Relaxed structures: WMoS4

In WMoS4, every Mo atom was replaced by Ti, V or Sn. Each began in the structure of WMoS4, and the atoms and the lattice relaxed within its symmetry.

WMoS4 (Cm), relaxed in vdW-DF-cx (SIESTA):
{"group": "Cm", "cell": {"a": 12.389, "b": 3.163, "c": 5.478, "beta": 98.49}, "sites": [["Mo", "2a", 0.001, 0.5, 0.5013], ["S", "2a", 0.1298, 0.5, 0.2098], ["S", "2a", 0.13, 0, 0.7102], ["S", "2a", 0.3721, 0.5, 0.6242], ["S", "2a", 0.3722, 0, 0.1239], ["W", "2a", 0.001, 0, 0.9993]]}

WTiS4 (Cm), relaxed in rev-vdW-DF2 (VASP):
{"group": "Cm", "cell": {"a": 12.169, "b": 3.218, "c": 5.661, "beta": 99.46}, "sites": [["S", "2a", 0.1258, 0.5, 0.8802], ["S", "2a", 0.1289, 0, 0.3788], ["S", "2a", 0.3685, 0.5, 0.2859], ["S", "2a", 0.3724, 0, 0.7909], ["Ti", "2a", 0.499, 0, 0.4875], ["W", "2a", 0.4993, 0.5, 0.008]]}

WTiS4 (Cm), relaxed in vdW-DF-cx (SIESTA):
{"group": "Cm", "cell": {"a": 12.027, "b": 3.216, "c": 5.646, "beta": 99.47}, "sites": [["S", "2a", 0.128, 0.5, 0.8804], ["S", "2a", 0.1304, 0, 0.3789], ["S", "2a", 0.3669, 0.5, 0.2855], ["S", "2a", 0.3703, 0, 0.7903], ["Ti", "2a", 0.499, 0, 0.4896], ["W", "2a", 0.4994, 0.5, 0.0066]]}

WVS4 (Cm), relaxed in r2SCAN+D3(BJ) (VASP):
{"group": "Cm", "cell": {"a": 12.086, "b": 3.17, "c": 5.504, "beta": 98.75}, "sites": [["S", "2a", 0.1241, 0, 0.3815], ["S", "2a", 0.1253, 0.5, 0.8692], ["S", "2a", 0.373, 0, 0.7847], ["S", "2a", 0.3732, 0.5, 0.2975], ["V", "2a", 0.4991, 0, 0.4942], ["W", "2a", 0.4991, 0.5, 0.0042]]}

WVS4 (Cm), relaxed in rev-vdW-DF2 (VASP):
{"group": "Cm", "cell": {"a": 12.041, "b": 3.17, "c": 5.502, "beta": 98.79}, "sites": [["S", "2a", 0.1282, 0, 0.7031], ["S", "2a", 0.1292, 0.5, 0.2163], ["S", "2a", 0.3724, 0, 0.1301], ["S", "2a", 0.3745, 0.5, 0.618], ["V", "2a", 0.0009, 0.5, 0.5036], ["W", "2a", 0.0008, 0, 0.9975]]}

WVS4 (Cm), relaxed in vdW-DF-cx (SIESTA):
{"group": "Cm", "cell": {"a": 11.951, "b": 3.161, "c": 5.488, "beta": 98.81}, "sites": [["S", "2a", 0.1272, 0, 0.3825], ["S", "2a", 0.1293, 0.5, 0.8703], ["S", "2a", 0.3691, 0, 0.7831], ["S", "2a", 0.3701, 0.5, 0.2965], ["V", "2a", 0.4991, 0, 0.4967], ["W", "2a", 0.4992, 0.5, 0.0022]]}

WSnS4 (Cm), relaxed in r2SCAN+D3(BJ) (VASP):
{"group": "Cm", "cell": {"a": 12.07, "b": 3.363, "c": 6.244, "beta": 100.0}, "sites": [["S", "2a", 0.1267, 0.5, 0.9052], ["S", "2a", 0.129, 0, 0.3462], ["S", "2a", 0.3681, 0.5, 0.251], ["S", "2a", 0.3727, 0, 0.8221], ["Sn", "2a", 0.4952, 0, 0.4998], ["W", "2a", 0.0022, 0, 0.007]]}

WSnS4 (Cm), relaxed in rev-vdW-DF2 (VASP):
{"group": "Cm", "cell": {"a": 11.787, "b": 3.362, "c": 6.385, "beta": 100.51}, "sites": [["S", "2a", 0.1307, 0.5, 0.1733], ["S", "2a", 0.137, 0, 0.759], ["S", "2a", 0.3662, 0.5, 0.6584], ["S", "2a", 0.3692, 0, 0.0909], ["Sn", "2a", 0.0072, 0.5, 0.4981], ["W", "2a", 0.4959, 0.5, 0.989]]}

WSnS4 (Cm), relaxed in vdW-DF-cx (SIESTA):
{"group": "Cm", "cell": {"a": 11.615, "b": 3.355, "c": 6.41, "beta": 101.11}, "sites": [["S", "2a", 0.1339, 0.5, 0.1753], ["S", "2a", 0.1396, 0, 0.7626], ["S", "2a", 0.3628, 0.5, 0.6595], ["S", "2a", 0.3672, 0, 0.0882], ["Sn", "2a", 0.0058, 0.5, 0.4942], ["W", "2a", 0.4968, 0.5, 0.9889]]}

WVS4 (Cm), held on the lattice of WMoS4, relaxed in r2SCAN+D3(BJ) (VASP):
{"group": "Cm", "cell": {"a": 12.459, "b": 3.172, "c": 5.495, "beta": 98.47}, "sites": [["S", "2a", 0.121, 0, 0.3805], ["S", "2a", 0.1217, 0.5, 0.8679], ["S", "2a", 0.3766, 0, 0.7859], ["S", "2a", 0.3766, 0.5, 0.2988], ["V", "2a", 0.499, 0, 0.4932], ["W", "2a", 0.4991, 0.5, 0.005]]}

WVS4 (Cm), held on the lattice of WMoS4, relaxed in rev-vdW-DF2 (VASP):
{"group": "Cm", "cell": {"a": 12.449, "b": 3.172, "c": 5.495, "beta": 98.47}, "sites": [["S", "2a", 0.1219, 0, 0.3808], ["S", "2a", 0.1234, 0.5, 0.8684], ["S", "2a", 0.3748, 0, 0.7852], ["S", "2a", 0.3757, 0.5, 0.2984], ["V", "2a", 0.499, 0, 0.4953], ["W", "2a", 0.4991, 0.5, 0.0032]]}

WVS4 (Cm), held on the lattice of WMoS4, relaxed in vdW-DF-cx (SIESTA):
{"group": "Cm", "cell": {"a": 12.389, "b": 3.163, "c": 5.479, "beta": 98.5}, "sites": [["S", "2a", 0.1232, 0, 0.3812], ["S", "2a", 0.125, 0.5, 0.869], ["S", "2a", 0.3733, 0, 0.7847], ["S", "2a", 0.3744, 0.5, 0.2979], ["V", "2a", 0.499, 0, 0.4962], ["W", "2a", 0.4991, 0.5, 0.0023]]}
